Relaxed structures: TaWMoS6

In TaWMoS6, one S atom in 24 (site 4 of 6) was replaced by N or Te. All runs used one cell of 36 atoms, in which the atoms and the lattice relaxed.

TaWMoS6 (P3m1), relaxed in rVV10:
{"group": "P3m1", "cell": {"a": 3.268, "c": 18.404}, "sites": [["Mo", "1b", "1/3", "2/3", 0.6678], ["S", "1a", 0, 0, 0.5832], ["S", "1a", 0, 0, 0.7524], ["S", "1b", "1/3", "2/3", 0.085], ["S", "1b", "1/3", "2/3", 0.915], ["S", "1c", "2/3", "1/3", 0.247], ["S", "1c", "2/3", "1/3", 0.4215], ["Ta", "1a", 0, 0, 0.3342], ["W", "1c", "2/3", "1/3", 0.9999]]}

TaWMoS6 (P3m1), relaxed in r2SCAN+D3(BJ)-ATM:
{"group": "P3m1", "cell": {"a": 3.226, "c": 18.487}, "sites": [["Mo", "1b", "1/3", "2/3", 0.6676], ["S", "1a", 0, 0, 0.5845], ["S", "1a", 0, 0, 0.7506], ["S", "1b", "1/3", "2/3", 0.0837], ["S", "1b", "1/3", "2/3", 0.9171], ["S", "1c", "2/3", "1/3", 0.2485], ["S", "1c", "2/3", "1/3", 0.4197], ["Ta", "1a", 0, 0, 0.3341], ["W", "1c", "2/3", "1/3", 0.0003]]}

N substituting for S (site 4 of 6) in TaWMoS6 (P3m1), 1 in 24, relaxed in r2SCAN+D3(BJ):
{"group": "P3m1", "cell": {"a": 6.424, "c": 18.269}, "sites": [["Mo", "1a", 0, 0, 0.6685], ["Mo", "3d", 0.5001, 0.0002, 0.6687], ["N", "1a", 0, 0, 0.9431], ["S", "1a", 0, 0, 0.0897], ["S", "1b", "1/3", "2/3", 0.5845], ["S", "1b", "1/3", "2/3", 0.7526], ["S", "1c", "2/3", "1/3", 0.2465], ["S", "1c", "2/3", "1/3", 0.4204], ["S", "3d", 0.0019, 0.501, 0.9128], ["S", "3d", 0.0021, 0.5011, 0.0795], ["S", "3d", 0.1664, 0.3327, 0.4207], ["S", "3d", 0.1671, 0.3341, 0.247], ["S", "3d", 0.3326, 0.1663, 0.753], ["S", "3d", 0.3335, 0.1668, 0.5845], ["Ta", "1b", "1/3", "2/3", 0.3343], ["Ta", "3d", 0.3334, 0.1667, 0.3335], ["W", "1c", "2/3", "1/3", 0.9959], ["W", "3d", 0.1577, 0.3154, 0.9967]]}

N substituting for S (site 4 of 6) in TaWMoS6 (P3m1), 1 in 24, relaxed in rVV10:
{"group": "P3m1", "cell": {"a": 6.515, "c": 18.37}, "sites": [["Mo", "1a", 0, 0, 0.6687], ["Mo", "3d", 0.5001, 0.0002, 0.6689], ["N", "1a", 0, 0, 0.9428], ["S", "1a", 0, 0, 0.0905], ["S", "1b", "1/3", "2/3", 0.5839], ["S", "1b", "1/3", "2/3", 0.7534], ["S", "1c", "2/3", "1/3", 0.2456], ["S", "1c", "2/3", "1/3", 0.4211], ["S", "3d", 0.0019, 0.5009, 0.9117], ["S", "3d", 0.0021, 0.501, 0.0801], ["S", "3d", 0.1663, 0.3327, 0.4214], ["S", "3d", 0.1671, 0.3342, 0.2462], ["S", "3d", 0.3325, 0.1663, 0.7539], ["S", "3d", 0.3335, 0.1668, 0.5839], ["Ta", "1b", "1/3", "2/3", 0.3343], ["Ta", "3d", 0.3334, 0.1667, 0.3334], ["W", "1c", "2/3", "1/3", 0.9957], ["W", "3d", 0.1578, 0.3156, 0.9965]]}

N substituting for S (site 4 of 6) in TaWMoS6 (P3m1), 1 in 24, relaxed in r2SCAN+D3(BJ)-ATM:
{"group": "P3m1", "cell": {"a": 6.432, "c": 18.455}, "sites": [["Mo", "1a", 0, 0, 0.6683], ["Mo", "3d", 0.5001, 0.0002, 0.6685], ["N", "1a", 0, 0, 0.9441], ["S", "1a", 0, 0, 0.0891], ["S", "1b", "1/3", "2/3", 0.5851], ["S", "1b", "1/3", "2/3", 0.7516], ["S", "1c", "2/3", "1/3", 0.2474], ["S", "1c", "2/3", "1/3", 0.4195], ["S", "3d", 0.002, 0.501, 0.9138], ["S", "3d", 0.0021, 0.501, 0.0789], ["S", "3d", 0.1664, 0.3328, 0.4197], ["S", "3d", 0.167, 0.3341, 0.2479], ["S", "3d", 0.3327, 0.1664, 0.7519], ["S", "3d", 0.3335, 0.1667, 0.5851], ["Ta", "1b", "1/3", "2/3", 0.3342], ["Ta", "3d", 0.3333, 0.1667, 0.3335], ["W", "1c", "2/3", "1/3", 0.9961], ["W", "3d", 0.1576, 0.3152, 0.997]]}

Te substituting for S (site 4 of 6) in TaWMoS6 (P3m1), 1 in 24, relaxed in r2SCAN+D3(BJ):
{"group": "P3m1", "cell": {"a": 6.47, "c": 18.569}, "sites": [["Mo", "1a", 0, 0, 0.6627], ["Mo", "3d", 0.0004, 0.5002, 0.6623], ["S", "1a", 0, 0, 0.0867], ["S", "1b", "1/3", "2/3", 0.5798], ["S", "1b", "1/3", "2/3", 0.7454], ["S", "1c", "2/3", "1/3", 0.2497], ["S", "1c", "2/3", "1/3", 0.4197], ["S", "3d", 0.1666, 0.3331, 0.2496], ["S", "3d", 0.1668, 0.3335, 0.4197], ["S", "3d", 0.3329, 0.1665, 0.58], ["S", "3d", 0.335, 0.1675, 0.7448], ["S", "3d", 0.5, 0, 0.9241], ["S", "3d", 0.5008, 0.0016, 0.09], ["Ta", "1b", "1/3", "2/3", 0.3344], ["Ta", "3d", 0.3332, 0.1666, 0.3346], ["Te", "1a", 0, 0, 0.9032], ["W", "1c", "2/3", "1/3", 0.0067], ["W", "3d", 0.1696, 0.3391, 0.0069]]}

Te substituting for S (site 4 of 6) in TaWMoS6 (P3m1), 1 in 24, relaxed in rVV10:
{"group": "P3m1", "cell": {"a": 6.563, "c": 18.673}, "sites": [["Mo", "1a", 0, 0, 0.6628], ["Mo", "3d", 0.0005, 0.5002, 0.6624], ["S", "1a", 0, 0, 0.0873], ["S", "1b", "1/3", "2/3", 0.5792], ["S", "1b", "1/3", "2/3", 0.7463], ["S", "1c", "2/3", "1/3", 0.2491], ["S", "1c", "2/3", "1/3", 0.4206], ["S", "3d", 0.0001, 0.5, 0.9232], ["S", "3d", 0.1665, 0.3331, 0.2489], ["S", "3d", 0.1668, 0.3335, 0.4205], ["S", "3d", 0.3329, 0.1665, 0.5793], ["S", "3d", 0.3352, 0.1676, 0.7456], ["S", "3d", 0.5009, 0.0017, 0.0907], ["Ta", "1b", "1/3", "2/3", 0.3345], ["Ta", "3d", 0.3333, 0.1666, 0.3347], ["Te", "1a", 0, 0, 0.9017], ["W", "1c", "2/3", "1/3", 0.0066], ["W", "3d", 0.1696, 0.3392, 0.0068]]}

Te substituting for S (site 4 of 6) in TaWMoS6 (P3m1), 1 in 24, relaxed in r2SCAN+D3(BJ)-ATM:
{"group": "P3m1", "cell": {"a": 6.478, "c": 18.767}, "sites": [["Mo", "1a", 0, 0, 0.6624], ["Mo", "3d", 0.0004, 0.5002, 0.662], ["S", "1a", 0, 0, 0.0862], ["S", "1b", "1/3", "2/3", 0.5804], ["S", "1b", "1/3", "2/3", 0.7441], ["S", "1c", "2/3", "1/3", 0.2505], ["S", "1c", "2/3", "1/3", 0.4187], ["S", "3d", 0.1666, 0.3331, 0.2503], ["S", "3d", 0.1668, 0.3335, 0.4186], ["S", "3d", 0.333, 0.1665, 0.5805], ["S", "3d", 0.3348, 0.1674, 0.7437], ["S", "3d", 0.5, 0.0001, 0.9254], ["S", "3d", 0.5008, 0.0015, 0.0896], ["Ta", "1b", "1/3", "2/3", 0.3343], ["Ta", "3d", 0.3332, 0.1666, 0.3345], ["Te", "1a", 0, 0, 0.9045], ["W", "1c", "2/3", "1/3", 0.0072], ["W", "3d", 0.1695, 0.3391, 0.0073]]}
